Relaxed structures: Ag2F

In Ag2F, one Ag atom in 18 was replaced by Cd, Au or Bi. All runs used one cell of 27 atoms, in which the atoms and the lattice relaxed.

Cd substituting for Ag in Ag2F (P-3m1), 1 in 18, relaxed in r2SCAN (VASP):
{"group": "R3m", "cell": {"a": 9.024, "c": 17.204}, "sites": [["Ag", "3a", 0, 0, 0.4536], ["Ag", "3a", 0, 0, 0.7859], ["Ag", "9b", 0.2207, 0.1104, 0.3257], ["Ag", "9b", 0.221, 0.1105, 0.9932], ["Ag", "9b", 0.2215, 0.443, 0.3232], ["Ag", "18c", 0.0071, 0.3365, 0.4525], ["Cd", "3a", 0, 0, 0.1253], ["F", "9b", 0.1076, 0.2151, 0.217], ["F", "9b", 0.1103, 0.5551, 0.5577], ["F", "9b", 0.111, 0.5555, 0.2232]]}

Cd substituting for Ag in Ag2F (P-3m1), 1 in 18, relaxed in PBEsol (VASP):
{"group": "R3m", "cell": {"a": 8.862, "c": 17.242}, "sites": [["Ag", "3a", 0, 0, 0.4531], ["Ag", "3a", 0, 0, 0.7857], ["Ag", "9b", 0.221, 0.1105, 0.326], ["Ag", "9b", 0.2213, 0.1106, 0.9932], ["Ag", "9b", 0.2219, 0.4439, 0.3238], ["Ag", "18c", 0.006, 0.3359, 0.4521], ["Cd", "3a", 0, 0, 0.1248], ["F", "9b", 0.1083, 0.2167, 0.2178], ["F", "9b", 0.1104, 0.5552, 0.5575], ["F", "9b", 0.1111, 0.5555, 0.2228]]}

Au substituting for Ag in Ag2F (P-3m1), 1 in 18, relaxed in r2SCAN (VASP):
{"group": "R3m", "cell": {"a": 8.987, "c": 17.23}, "sites": [["Ag", "3a", 0, 0, 0.4533], ["Ag", "3a", 0, 0, 0.7881], ["Ag", "9b", 0.2173, 0.4346, 0.6544], ["Ag", "9b", 0.2202, 0.1101, 0.6599], ["Ag", "9b", 0.222, 0.111, 0.3249], ["Ag", "18c", 0.001, 0.3289, 0.1207], ["Au", "3a", 0, 0, 0.1072], ["F", "9b", 0.1051, 0.5525, 0.8939], ["F", "9b", 0.1109, 0.2218, 0.5537], ["F", "9b", 0.1109, 0.2219, 0.8889]]}

Au substituting for Ag in Ag2F (P-3m1), 1 in 18, relaxed in PBEsol (VASP):
{"group": "R3m", "cell": {"a": 8.819, "c": 17.265}, "sites": [["Ag", "3a", 0, 0, 0.453], ["Ag", "3a", 0, 0, 0.787], ["Ag", "9b", 0.2187, 0.4374, 0.6554], ["Ag", "9b", 0.2211, 0.1106, 0.6598], ["Ag", "9b", 0.2221, 0.111, 0.3254], ["Ag", "18c", 0.0007, 0.3301, 0.12], ["Au", "3a", 0, 0, 0.1097], ["F", "9b", 0.1072, 0.5536, 0.893], ["F", "9b", 0.1109, 0.2218, 0.8887], ["F", "9b", 0.1111, 0.2222, 0.5543]]}

Bi substituting for Ag in Ag2F (P-3m1), 1 in 18, relaxed in r2SCAN (VASP):
{"group": "R3m", "cell": {"a": 9.083, "c": 17.329}, "sites": [["Ag", "3a", 0, 0, 0.454], ["Ag", "3a", 0, 0, 0.7875], ["Ag", "9b", 0.2148, 0.1074, 0.6584], ["Ag", "9b", 0.2207, 0.4413, 0.6534], ["Ag", "9b", 0.2212, 0.4425, 0.9932], ["Ag", "18c", 0, 0.3365, 0.1185], ["Bi", "3a", 0, 0, 0.1207], ["F", "9b", 0.0988, 0.5494, 0.8973], ["F", "9b", 0.1076, 0.5538, 0.552], ["F", "9b", 0.1089, 0.5545, 0.2214]]}

Bi substituting for Ag in Ag2F (P-3m1), 1 in 18, relaxed in PBEsol (VASP):
{"group": "R3m", "cell": {"a": 8.909, "c": 17.401}, "sites": [["Ag", "3a", 0, 0, 0.4535], ["Ag", "3a", 0, 0, 0.7862], ["Ag", "9b", 0.2164, 0.1082, 0.6579], ["Ag", "9b", 0.2207, 0.4414, 0.9945], ["Ag", "9b", 0.2213, 0.4427, 0.6547], ["Ag", "18c", 0.0051, 0.335, 0.4509], ["Bi", "3a", 0, 0, 0.1253], ["F", "9b", 0.1054, 0.5527, 0.8959], ["F", "9b", 0.108, 0.554, 0.5523], ["F", "9b", 0.1096, 0.5548, 0.2212]]}
